Relaxed structures: Ba2ZrHfO6

The amount of Cl in Ba2ZrHfO6 was varied, by putting it in place of one O atom (next to 1 Hf and 1 Zr) in cells of 20 and 10 atoms. In each cell the atoms and the lattice relaxed.

Cl substituting for O (next to 1 Hf and 1 Zr) in Ba2ZrHfO6 (P4/mmm), 8.33% Cl, relaxed in PBE (GPAW):
20
Lattice="-4.223 4.223 0 4.223 4.223 0 0 -4.223 -8.8556" pbc="T T T"
Zr 0 0 -8.807
Ba -2.111 2.111 -6.666
Ba 2.111 2.111 -6.666
O 0 0 -6.619
Cl 0 4.223 -6.636
Hf 0 0 -4.469
O 0 2.124 -4.371
O -2.099 4.223 -4.371
O 2.099 4.223 -4.371
O 0 6.322 -4.371
Hf 0 4.223 -4.116
O 0 0 -2.327
Ba -2.111 2.111 -2.203
Ba 2.111 2.111 -2.203
O 0 4.223 -2.121
Zr 0 0 -0.319
O 0 2.1 -0.053
O -2.123 4.223 -0.053
O 2.123 4.223 -0.053
O 0 6.346 -0.053

Cl substituting for O (next to 1 Hf and 1 Zr) in Ba2ZrHfO6 (P4/mmm), 16.7% Cl, spin-polarized, relaxed in PBE (GPAW):
10
Lattice="4.1393 0 0 0 4.1393 0 0 0 11.1967" pbc="T T T"
Ba 2.07 2.07 1.503
Cl 0 0 3.618
Hf 0 0 6.196
O 2.07 0 6.422
O 0 2.07 6.422
Ba 2.07 2.07 8.184
O 0 0 8.431
Zr 0 0 10.444
O 2.07 0 10.779
O 0 2.07 10.779
